Relaxed structures: Pt3SSe3Te2

In Pt3SSe3Te2, one Te atom in 8 (site 1 of 2) was replaced by Sb or I. All runs used one cell of 36 atoms, in which the atoms and the lattice relaxed.

Pt3SSe3Te2 (P1), relaxed in PBEsol:
36
Lattice="0.0301 7.6546 4.9837 -0.0289 7.6513 -4.9786 -9.926 -1.914 -0.0484" pbc="T T T"
Pt -0.118 7.651 -4.898
Se -7.781 5.737 -3.792
Se -4.407 7.65 -3.807
Se -1.155 5.737 -3.573
Se -1.155 9.564 -3.572
Te -5.449 1.914 -1.471
Te -5.449 5.74 -1.47
Te -5.449 9.567 -1.469
Te -8.9 3.826 -1.403
Te -8.9 7.653 -1.402
Te -8.899 11.479 -1.401
S -2.17 3.827 -1.078
S -2.169 7.654 -1.077
S -2.169 11.48 -1.075
Pt -6.609 0 -0.068
Pt -6.608 3.826 -0.066
Pt -6.608 7.653 -0.065
Pt -6.608 11.479 -0.064
Pt -3.229 1.913 -0.014
Pt -3.229 5.739 -0.013
Pt -3.229 9.566 -0.011
Pt -3.229 13.392 -0.01
Pt -0.089 3.826 0.082
Pt -0.089 7.653 0.083
Pt -0.088 11.479 0.085
Se -7.752 1.912 1.188
Se -4.378 3.825 1.173
Se -7.751 5.738 1.19
Se -4.378 7.652 1.174
Se -7.751 9.565 1.191
Se -4.377 11.478 1.176
Se -1.126 5.739 1.408
Se -1.125 9.565 1.409
Te -5.42 5.742 3.511
Te -8.87 7.654 3.579
S -2.14 7.656 3.904

Sb substituting for Te (site 1 of 2) in Pt3SSe3Te2 (P1), 1 in 8, relaxed in PBEsol:
36
Lattice="0.029 7.6473 4.9705 -0.0276 7.6473 -4.9704 -9.9338 -1.9127 -0.0459" pbc="T T T"
Pt -0.122 7.648 -4.883
Se -7.782 5.734 -3.773
Se -4.419 7.636 -3.788
Se -1.16 5.741 -3.56
Se -1.163 9.558 -3.569
Te -5.462 1.913 -1.464
Sb -5.443 5.735 -1.498
Te -5.462 9.558 -1.459
Te -8.899 3.819 -1.397
Te -8.902 7.651 -1.397
Te -8.908 11.467 -1.395
S -2.163 3.832 -1.086
S -2.161 7.641 -1.082
S -2.174 11.47 -1.071
Pt -6.619 -0.001 -0.058
Pt -6.609 3.823 -0.081
Pt -6.61 7.646 -0.08
Pt -6.616 11.47 -0.051
Pt -3.236 1.913 -0.019
Pt -3.222 5.736 -0.04
Pt -3.231 9.556 -0.016
Pt -3.235 13.384 -0.008
Pt -0.089 3.82 0.086
Pt -0.082 7.646 0.079
Pt -0.094 11.475 0.087
Se -4.387 3.849 1.125
Se -7.732 5.734 1.15
Se -4.388 7.621 1.127
Se -7.774 1.882 1.219
Se -7.78 9.589 1.218
Se -4.379 11.482 1.191
Se -1.084 5.734 1.434
Se -1.126 9.558 1.403
Te -5.43 5.731 3.509
Te -8.881 7.648 3.574
S -2.148 7.646 3.898

Sb substituting for Te (site 1 of 2) in Pt3SSe3Te2 (P1), 1 in 8, relaxed in r2SCAN (doubtful: it relaxed to a cell whose proportions differ from the given one's by over 8%):
36
Lattice="0.0336 7.6158 5.5253 -0.0313 7.6129 -5.5208 -9.8947 -1.9051 -0.0602" pbc="T T T"
Pt -0.12 7.613 -5.409
Se -7.753 5.711 -4.295
Se -4.428 7.618 -4.295
Se -1.161 5.712 -4.049
Sb -5.399 5.713 -1.558
Te -5.423 1.883 -1.517
Te -8.882 3.795 -1.47
Te -8.888 7.636 -1.462
Te -5.419 9.539 -1.498
Te -8.883 11.426 -1.42
S -2.147 3.804 -1.105
S -2.146 7.618 -1.098
S -2.169 11.43 -1.057
Pt -6.585 3.806 -0.153
Pt -6.599 -0.005 -0.08
Pt -6.586 7.614 -0.144
Pt -6.596 11.423 -0.058
Pt -3.233 1.906 -0.003
Pt -3.212 5.711 -0.047
Pt -3.225 9.514 0.008
Pt -3.235 13.326 0.044
Pt -0.075 3.8 0.075
Pt -0.065 7.614 0.057
Pt -0.086 11.429 0.101
Se -4.397 3.841 1.125
Se -7.678 5.708 1.118
Se -4.394 7.577 1.133
Se -7.739 1.866 1.225
Se -7.746 9.55 1.243
Se -4.382 11.417 1.242
Se -1.136 1.916 1.447
Se -1.11 9.504 1.441
Se -1.042 5.711 1.462
Te -5.383 5.705 4.04
Te -8.852 7.598 4.084
S -2.134 7.605 4.467

I substituting for Te (site 1 of 2) in Pt3SSe3Te2 (P1), 1 in 8, relaxed in PBEsol:
36
Lattice="0.0301 7.6542 5.0133 -0.0307 7.653 -5.0115 -9.9263 -1.913 -0.0507" pbc="T T T"
Pt -0.124 7.654 -4.947
Se -4.402 7.664 -3.863
Se -7.797 5.736 -3.849
Se -1.16 5.739 -3.615
Se -1.153 9.561 -3.602
Te -5.45 1.918 -1.472
I -5.455 5.739 -1.534
Te -5.452 9.563 -1.476
Te -8.895 3.817 -1.397
Te -8.898 7.66 -1.399
S -2.166 3.834 -1.062
S -2.16 7.645 -1.061
S -2.167 11.479 -1.091
Pt -6.613 -0.005 -0.083
Pt -6.616 11.485 -0.091
Pt -3.227 1.913 -0.019
Pt -6.617 3.809 -0.037
Pt -3.2 5.74 0.024
Pt -6.621 7.674 -0.041
Pt -3.226 9.567 -0.02
Pt -3.231 13.394 -0.031
Pt -0.085 3.823 0.099
Pt -0.085 7.652 0.102
Pt -0.094 11.486 0.084
Se -4.379 11.466 1.14
Se -7.744 1.908 1.183
Se -4.368 3.817 1.203
Se -7.764 5.745 1.227
Se -4.372 7.665 1.204
Se -7.753 9.572 1.177
Se -1.125 5.741 1.429
Se -1.131 9.57 1.416
Te -5.418 5.743 3.515
Te -8.893 3.829 3.582
Te -8.878 7.66 3.595
S -2.142 7.658 3.917
